Computed properties of CaP2O4 (I4/mmm)

CaP2O4 was modelled from SrBi2O4 (C2/m) by replacing Bi by In, then replacing Sr by Ca, then replacing In by P.

VASP relaxed the cell in r2SCAN, with PBE PAW potentials (O, P, Ca_sv), a 520 eV cutoff, Gaussian smearing of 0.02 eV. That geometry also served for the hybrid HSE06 (VASP). A copy was also relaxed with PBEsol (VASP).

Computing times, on virtual CPUs of a shared Intel Xeon server
Method | k-points | One run
r2SCAN (VASP) | 9×9×9 | 2.8 min on 1 CPU
PBEsol (VASP) | 9×9×9 | 94 s on 1 CPU
SCAN (VASP) | 9×9×9 | 3.9 min on 1 CPU
TASK (VASP) | 9×9×9 | 4.3 min on 1 CPU
DSH (VASP) | 5×5×5 | 4.2 min on 16 CPUs
HSE06 (VASP) | 5×5×5 | 4.5 min on 16 CPUs
One run is the wall time to compute the 7-atom cell from scratch, at fixed geometry with those k-points, plus any analysis of its bands, orbitals and charges, which differs between methods. One run of DSH (VASP) leaves out the run for its permittivity. Semilocal runs correct the energies, forces and stresses of HSE06 (VASP) for a coarse k-mesh, and a single run's time leaves them out.

An atom moved by 0.9 Å as the cell relaxed, so its bonds may not be those that it was built with. A machine-learned potential finds that this structure, once disturbed, distorts and gains at least 478 meV per atom. The formation energy's elemental references include orthorhombic P. The HSE06 k-mesh is coarse, which can put its gap about 0.05 eV off.

The crystal is tetragonal (I4/mmm). Its primitive cell in extended XYZ format, in Å:
7
Lattice="-0.1127 2.1463 2.1433 -0.1127 -2.1463 2.1433 9.1464 0 -1.6683" pbc="T T T"
O 1.784 0 1.168
O 7.137 0 1.45
O 3.156 0 3.39
O 5.765 0 -0.771
Ca 4.461 0 1.309
P 1.588 0 3.307
P 7.333 0 -0.689

Property | r2SCAN | HSE06 | PBEsol
Band gap (eV) | 1.37 | 2.01 | 0.94
Formation energy (eV/atom) | −1.709 | n/a | −1.718
Volume per atom (Å³) | 11.91 | n/a | 11.74
Harmonic-mean electron mass (m_e) | 0.328 | 0.324 | 0.279

In r2SCAN the gap is nearly direct; the valence edge is mainly O p and P s. The machine-learned potential SevenNet-0 disagrees on the volume per atom, giving 13.07 Å³.

At 0 K, PBEsol finds it unstable, with imaginary vibration at the zone centre (down to 494i cm⁻¹).